Crystal record: Tm2Dy2Ni4Sn7 (I4/mmm)

The starting structure is that of Tm4Mn4Sn7 (I4/mmm), with the Tm on one of its sites replaced by Dy, and Mn replaced by Ni.

Method
VASP relaxed the atoms and the lattice in PBE, with PBE PAW potentials (Ni_pv, Sn_d, Dy_3, Tm_3), a 520 eV cutoff, Gaussian smearing of 0.1 eV and 5×5×5 k-points along the computed cell's own vectors. The spins are collinear and spin–orbit coupling is left out, so no moment has an orbital part. An atom's moment is the part within a sphere round it, so the atoms' moments needn't add up to the cell's.

Computing times, on virtual CPUs of a shared server
Method | k-points | Work | Runs | Total CPU time
PBE (VASP) | 5×5×5 | 1 cell of 30 atoms, relaxed | 4 | 21 h
A total includes any relaxation, mostly from another method's geometry, and further runs for band edges, spin states, other properties or references, whose cells and meshes can differ.

The 4f electrons of Dy are frozen in the core, as in Dy³⁺, so no computed moment includes theirs. By Hund's rules the free ion has 10 μB, from spin and orbit together, and a crystal's field can lower that. The 4f electrons of Tm are frozen in the core, as in Tm³⁺, so no computed moment includes theirs. By Hund's rules the free ion has 7 μB, from spin and orbit together, and a crystal's field can lower that. The PBE formation energy is against the pure elements, each relaxed by the same method, and has no fitted corrections. In a test on known compounds, such values lay typically 0.05 eV per atom from measured enthalpies, and over 0.18 in one case of ten. It doesn't show whether the crystal is stable against other compounds.

Structure
The crystal is tetragonal, I4/mmm (No. 139), with a = 14.693 Å, c = 5.712 Å. These and the sites are of the conventional cell, and the computed one has 30 atoms.

Element | Site | Position | Spin moment in PBE, without the 4f electrons of Dy and Tm (μB)
Ni | 16k | 0.1489, 0.3511, 1/4 | 0.00
Sn | 8h | 0.2924, 0.2924, 0 | 0.00
Sn | 8i | 0, 0.2925, 0 | 0.00
Sn | 4e | 0, 0, 0.2477 | 0.00
Sn | 8j | 0.0982, 1/2, 0 | 0.00
Dy | 8j | 0, 0.1941, 1/2 | 0.00
Tm | 8h | 0.1403, 0.1403, 0 | 0.00

Results
Property | Method and value
Net spin moment of the 30-atom cell, without the 4f electrons of Dy and Tm | PBE gives 0.00 μB
Formation energy | PBE gives −0.511 eV/atom
Volume | PBE gives 20.55 Å³ per atom

In PBE the state given has no atom with a moment of 0.1 μB or more, and no gap or one of under 0.1 eV. Its spins started with sizes of 1.5 μB on Ni. The crystal was first relaxed from a start with parallel spins, and two other patterns of signs were then tried at that geometry. Both ended with much the same moments as the first. An order that wasn't tried may lie lower. The relaxation kept the symmetry of the atoms and their starting spins. Any distortions of under 0.02 Å were then averaged out.